Relaxed structures: CdZnS2

A uniaxial stress strained CdZnS2 along [0001]. Positive strain is tensile. Indices refer to the conventional cell of the ordered crystal (R3m). The atoms and the rest of the lattice relaxed, so that the only stress is the imposed one.

CdZnS2 (R3m), -0.8% uniaxial strain along [0001], relaxed in r2SCAN (VASP):
{"group": "R3m", "cell": {"a": 3.977, "c": 19.554}, "sites": [["Cd", "3a", 0, 0, 0.5017], ["S", "3a", 0, 0, 0.1178], ["S", "3a", 0, 0, 0.631], ["Zn", "3a", 0, 0, 0.9995]]}

CdZnS2 (R3m), -0.8% uniaxial strain along [0001], relaxed in PBEsol (Quantum ESPRESSO):
{"group": "R3m", "cell": {"a": 3.949, "c": 19.39}, "sites": [["Cd", "3a", 0, 0, 0.4982], ["S", "3a", 0, 0, 0.369], ["S", "3a", 0, 0, 0.882], ["Zn", "3a", 0, 0, 0.0008]]}

CdZnS2 (R3m), -1.6% uniaxial strain along [0001], relaxed in r2SCAN (VASP):
{"group": "R3m", "cell": {"a": 3.987, "c": 19.397}, "sites": [["Cd", "3a", 0, 0, 0.5014], ["S", "3a", 0, 0, 0.1182], ["S", "3a", 0, 0, 0.6313], ["Zn", "3a", 0, 0, 0.9991]]}

CdZnS2 (R3m), -1.6% uniaxial strain along [0001], relaxed in PBEsol (Quantum ESPRESSO):
{"group": "R3m", "cell": {"a": 3.959, "c": 19.234}, "sites": [["Cd", "3a", 0, 0, 0.5014], ["S", "3a", 0, 0, 0.1184], ["S", "3a", 0, 0, 0.6313], ["Zn", "3a", 0, 0, 0.9989]]}

CdZnS2 (R3m), -2.4% uniaxial strain along [0001], relaxed in r2SCAN (VASP):
{"group": "R3m", "cell": {"a": 3.998, "c": 19.239}, "sites": [["Cd", "3a", 0, 0, 0.499], ["S", "3a", 0, 0, 0.3683], ["S", "3a", 0, 0, 0.8814], ["Zn", "3a", 0, 0, 0.0013]]}

CdZnS2 (R3m), -2.4% uniaxial strain along [0001], relaxed in PBEsol (Quantum ESPRESSO):
{"group": "R3m", "cell": {"a": 3.969, "c": 19.077}, "sites": [["Cd", "3a", 0, 0, 0.499], ["S", "3a", 0, 0, 0.3683], ["S", "3a", 0, 0, 0.8813], ["Zn", "3a", 0, 0, 0.0015]]}

CdZnS2 (R3m), -2.4% uniaxial strain along [0001], other dimensions held, relaxed in r2SCAN (VASP):
{"group": "R3m", "cell": {"a": 3.967, "c": 19.239}, "sites": [["Cd", "3a", 0, 0, 0.5014], ["S", "3a", 0, 0, 0.1182], ["S", "3a", 0, 0, 0.6316], ["Zn", "3a", 0, 0, 0.9988]]}

CdZnS2 (R3m), -2.4% uniaxial strain along [0001], other dimensions held, relaxed in PBEsol (Quantum ESPRESSO):
{"group": "R3m", "cell": {"a": 3.939, "c": 19.077}, "sites": [["Cd", "3a", 0, 0, 0.5015], ["S", "3a", 0, 0, 0.1184], ["S", "3a", 0, 0, 0.6316], ["Zn", "3a", 0, 0, 0.9985]]}
